Relaxed structures: Y2O3

In Y2O3, every O atom was replaced by S or Se. Each began in the structure of Y2O3, and the atoms and the lattice relaxed within its symmetry.

Y2O3 (P-3m1), relaxed in PBEsol (VASP):
{"group": "P-3m1", "cell": {"a": 3.637, "c": 5.783}, "sites": [["O", "1a", 0, 0, 0], ["O", "2d", "1/3", "2/3", 0.6466], ["Y", "2d", "1/3", "2/3", 0.2488]]}

Y2O3 (P-3m1), relaxed in LDA+SOC (our DFT code):
{"group": "P-3m1", "cell": {"a": 3.61, "c": 5.706}, "sites": [["O", "1a", 0, 0, 0], ["O", "2d", "1/3", "2/3", 0.6467], ["Y", "2d", "1/3", "2/3", 0.248]]}

Y2O3 (P-3m1), relaxed in MS0 (VASP):
{"group": "P-3m1", "cell": {"a": 3.653, "c": 5.876}, "sites": [["O", "1a", 0, 0, 0], ["O", "2d", "1/3", "2/3", 0.6468], ["Y", "2d", "1/3", "2/3", 0.2497]]}

Y2O3 (P-3m1), relaxed in sX-LDA (VASP):
{"group": "P-3m1", "cell": {"a": 3.599, "c": 5.701}, "sites": [["O", "1a", 0, 0, 0], ["O", "2d", "1/3", "2/3", 0.6472], ["Y", "2d", "1/3", "2/3", 0.2483]]}

Y2S3 (P-3m1), relaxed in PBEsol (VASP):
{"group": "P-3m1", "cell": {"a": 4.298, "c": 7.047}, "sites": [["S", "1a", 0, 0, 0], ["S", "2d", "1/3", "2/3", 0.6401], ["Y", "2d", "1/3", "2/3", 0.2386]]}

Y2S3 (P-3m1), relaxed in LDA+SOC (our DFT code):
{"group": "P-3m1", "cell": {"a": 4.265, "c": 6.97}, "sites": [["S", "1a", 0, 0, 0], ["S", "2d", "1/3", "2/3", 0.6395], ["Y", "2d", "1/3", "2/3", 0.2378]]}

Y2S3 (P-3m1), relaxed in HSE06 (our DFT code):
{"group": "P-3m1", "cell": {"a": 4.334, "c": 7.171}, "sites": [["S", "1a", 0, 0, 0], ["S", "2d", "1/3", "2/3", 0.6414], ["Y", "2d", "1/3", "2/3", 0.2411]]}

Y2Se3 (P-3m1), relaxed in PBEsol (VASP):
{"group": "P-3m1", "cell": {"a": 4.458, "c": 7.497}, "sites": [["Se", "1a", 0, 0, 0], ["Se", "2d", "1/3", "2/3", 0.6372], ["Y", "2d", "1/3", "2/3", 0.2339]]}

Y2Se3 (P-3m1), relaxed in LDA+SOC (our DFT code):
{"group": "P-3m1", "cell": {"a": 4.419, "c": 7.4}, "sites": [["Se", "1a", 0, 0, 0], ["Se", "2d", "1/3", "2/3", 0.6367], ["Y", "2d", "1/3", "2/3", 0.2333]]}

Y2Se3 (P-3m1), relaxed in MS0 (VASP):
{"group": "P-3m1", "cell": {"a": 4.52, "c": 7.661}, "sites": [["Se", "1a", 0, 0, 0], ["Se", "2d", "1/3", "2/3", 0.6385], ["Y", "2d", "1/3", "2/3", 0.2376]]}

Y2Se3 (P-3m1), relaxed in HSE06 (our DFT code):
{"group": "P-3m1", "cell": {"a": 4.448, "c": 7.82}, "sites": [["Se", "1a", 0, 0, 0], ["Se", "2d", "1/3", "2/3", 0.6399], ["Y", "2d", "1/3", "2/3", 0.232]]}

Y2Se3 (P-3m1), relaxed in sX-LDA (VASP):
{"group": "P-3m1", "cell": {"a": 4.444, "c": 7.455}, "sites": [["Se", "1a", 0, 0, 0], ["Se", "2d", "1/3", "2/3", 0.6385], ["Y", "2d", "1/3", "2/3", 0.236]]}
